Crystal record: PdNi3Si4 (R3)

This crystal was modelled from PtNi3Si4 (R3; itself made from NiSi by substitution) by replacing Pt by Pd.

How was it computed?
The geometry is from PBE (VASP, 500 eV cutoff) under symmetry constraints. Values from the machine-learned potential MACE-MPA-0 follow a separate relaxation.

Computing times, on virtual CPUs of a shared server
Method | k-points | One run
PBE (VASP) | 8×8×8 | 1.8 min on 1 CPU
r2SCAN (VASP) | 8×8×8 | 5.2 min on 2 CPUs
MACE-MPA-0 | n/a | under 1 s on 1 CPU
One run is the wall time to compute the 8-atom cell from scratch, at fixed geometry with those k-points, plus any analysis of its bands, orbitals and charges, which differs between methods.

The density of states is a broadened average over interpolated bands, and can be 20% or more from the value at the Fermi level itself. The properties listed below are for a state with no moment on Ni.

Where are the atoms?
data_PdNi3Si4
_symmetry_space_group_name_H-M 'R3'
_symmetry_Int_Tables_number 146
_cell_length_a 6.505
_cell_length_b 6.505
_cell_length_c 8.076
_cell_angle_alpha 90
_cell_angle_beta 90
_cell_angle_gamma 120
loop_
_atom_site_label
_atom_site_fract_x
_atom_site_fract_y
_atom_site_fract_z
Si1 0.099 0.4052 0.0588
Si2 0 0 0.8343
Ni1 0.0665 0.6332 0.2816
Pd1 0 0 0.1444

What does the calculation predict?
Property | Method and value
Formation energy (eV/atom) | PBE gives −0.358, MACE-MPA-0 gives −0.413
Volume per atom (Å³) | PBE gives 12.33, MACE-MPA-0 gives 11.94
Bulk modulus (GPa) | MACE-MPA-0 gives 176
Density of states at E_F (states/eV per atom) | PBE gives 0.36

It has no band gap in PBE. The tight-binding model GFN1-xTB has no result, as it relaxes the parent to another structure.

What is known of its stability?
At 0 K, MACE-MPA-0 finds no imaginary vibration in a supercell of 64 atoms.